Computed properties of TiCoNi2Si2 (P21/m)

The starting structure is that of TiNiSi (Pnma), with 1/2 of the Ti replaced by Co in one ordered arrangement.

Method
We optimised the atoms and lattice with plane-wave r2SCAN in our DFT code, keeping the symmetry. We then ran the hybrid HSE06 (our DFT code) on the result. For comparison we relaxed it with PBEsol (our DFT code) and the machine-learned potential PET-OMat-S.

Computing times, on virtual CPUs of a shared AMD EPYC server
Method | k-points | One run
r2SCAN (our DFT code) | 6×9×5 | 86 s on 1 CPU
r2SCAN (VASP) | 6×9×5 | not given
PBEsol (our DFT code) | 6×9×5 | 62 s on 1 CPU
r2SCAN (our DFT code, second run) | 6×9×5 | 66 s on 1 CPU
mBEEF (VASP) | 6×9×5 | not given
HISS (our DFT code) | 6×9×5 | 67 s on 8 CPUs
HSE06 (our DFT code) | 6×9×5 | 60 s on 8 CPUs
PET-OMat-S | n/a | under 1 s on 1 CPU
One run is the wall time to compute the 12-atom cell from scratch, at fixed geometry with those k-points, plus any analysis of its bands, orbitals and charges, which differs between methods.

The properties listed below are for a state with no moment on Co or Ni. HSE06 tends to make a metal's bands too wide and its moments too large, so a GGA is often nearer to measurement. The density of states is a broadened average over interpolated bands, and can be 20% or more from the value at the Fermi level itself.

Structure
The crystal is monoclinic (P21/m). Its primitive cell in extended XYZ format, in Å:
12
Lattice="5.7369 0 -0.1285 0 3.5596 0 -0.1443 0 6.9394" pbc="T T T"
Si 1.163 2.67 2.422
Si 4.429 0.89 4.389
Si 4.405 2.67 0.727
Si 1.188 0.89 6.084
Ti 2.59 2.67 4.658
Ti 3.003 0.89 2.153
Co 5.422 2.67 5.634
Co 0.171 0.89 1.177
Ni 4.79 2.67 2.983
Ni 0.803 0.89 3.827
Ni 2.05 2.67 0.349
Ni 3.543 0.89 6.461

Properties
Property | r2SCAN | HSE06 | PBEsol | PET-OMat-S
Formation energy (eV/atom) | −0.617 | n/a | −0.726 | −0.649
Volume per atom (Å³) | 11.80 | n/a | 11.71 | 12.04
Bulk modulus (GPa) | n/a | n/a | 208 | 187
Density of states within 0.4 eV of E_F (states/eV per atom) | 0.63 | 0.40 | 0.67 | n/a
Shear modulus (GPa) | n/a | n/a | 85 | 67
Debye temperature from elasticity (K) | n/a | n/a | 527 | 472

It has no band gap in r2SCAN, and the states at the Fermi level are mainly Ti d, Co d and Ni d. It has none in HISS or HSE06 either.

Stability
At 0 K, PBEsol finds no imaginary vibration at the zone centre.